Relaxed structures: FePdCo2

Biaxial strain was applied to FePdCo2 in the (001) plane. Positive strain is tensile. The atoms and the rest of the lattice relaxed, so that the only stress is the imposed one.

FePdCo2 (I4/mmm), spin-polarized, relaxed in r2SCAN (VASP):
{"group": "I4/mmm", "cell": {"a": 3.662, "c": 7.345}, "sites": [["Co", "4d", 0, 0.5, 0.25], ["Fe", "2a", 0, 0, 0], ["Pd", "2b", 0, 0, 0.5]]}

FePdCo2 (I4/mmm), -2.4% biaxial strain in the (001) plane, spin-polarized, relaxed in r2SCAN (VASP):
{"group": "I4/mmm", "cell": {"a": 3.574, "c": 7.556}, "sites": [["Co", "4d", 0, 0.5, 0.25], ["Fe", "2a", 0, 0, 0], ["Pd", "2b", 0, 0, 0.5]]}

FePdCo2 (I4/mmm), -2.4% biaxial strain in the (001) plane, spin-polarized, relaxed in PBEsol (Quantum ESPRESSO):
{"group": "I4/mmm", "cell": {"a": 3.529, "c": 7.451}, "sites": [["Co", "4d", 0, 0.5, 0.25], ["Fe", "2a", 0, 0, 0], ["Pd", "2b", 0, 0, 0.5]]}

FePdCo2 (I4/mmm), -1.2% biaxial strain in the (001) plane, spin-polarized, relaxed in r2SCAN (VASP):
{"group": "I4/mmm", "cell": {"a": 3.618, "c": 7.45}, "sites": [["Co", "4d", 0, 0.5, 0.25], ["Fe", "2a", 0, 0, 0], ["Pd", "2b", 0, 0, 0.5]]}

FePdCo2 (I4/mmm), -1.2% biaxial strain in the (001) plane, spin-polarized, relaxed in PBEsol (Quantum ESPRESSO):
{"group": "I4/mmm", "cell": {"a": 3.572, "c": 7.353}, "sites": [["Co", "4d", 0, 0.5, 0.25], ["Fe", "2a", 0, 0, 0], ["Pd", "2b", 0, 0, 0.5]]}

FePdCo2 (I4/mmm), +1.2% biaxial strain in the (001) plane, spin-polarized, relaxed in r2SCAN (VASP):
{"group": "I4/mmm", "cell": {"a": 3.705, "c": 7.236}, "sites": [["Co", "4d", 0, 0.5, 0.25], ["Fe", "2a", 0, 0, 0], ["Pd", "2b", 0, 0, 0.5]]}

FePdCo2 (I4/mmm), +1.2% biaxial strain in the (001) plane, spin-polarized, relaxed in PBEsol (Quantum ESPRESSO):
{"group": "I4/mmm", "cell": {"a": 3.659, "c": 7.151}, "sites": [["Co", "4d", 0, 0.5, 0.25], ["Fe", "2a", 0, 0, 0], ["Pd", "2b", 0, 0, 0.5]]}

FePdCo2 (I4/mmm), +2.4% biaxial strain in the (001) plane, spin-polarized, relaxed in r2SCAN (VASP):
{"group": "I4/mmm", "cell": {"a": 3.749, "c": 7.12}, "sites": [["Co", "4d", 0, 0.5, 0.25], ["Fe", "2a", 0, 0, 0], ["Pd", "2b", 0, 0, 0.5]]}

FePdCo2 (I4/mmm), +2.4% biaxial strain in the (001) plane, spin-polarized, relaxed in PBEsol (Quantum ESPRESSO):
{"group": "I4/mmm", "cell": {"a": 3.702, "c": 7.044}, "sites": [["Co", "4d", 0, 0.5, 0.25], ["Fe", "2a", 0, 0, 0], ["Pd", "2b", 0, 0, 0.5]]}

FePdCo2 (I4/mmm), +2.4% biaxial strain in the (001) plane, other dimensions held, spin-polarized, relaxed in r2SCAN (VASP):
{"group": "I4/mmm", "cell": {"a": 3.749, "c": 7.345}, "sites": [["Co", "4d", 0, 0.5, 0.25], ["Fe", "2a", 0, 0, 0], ["Pd", "2b", 0, 0, 0.5]]}

FePdCo2 (I4/mmm), +2.4% biaxial strain in the (001) plane, other dimensions held, spin-polarized, relaxed in PBEsol (Quantum ESPRESSO):
{"group": "I4/mmm", "cell": {"a": 3.702, "c": 7.253}, "sites": [["Co", "4d", 0, 0.5, 0.25], ["Fe", "2a", 0, 0, 0], ["Pd", "2b", 0, 0, 0.5]]}
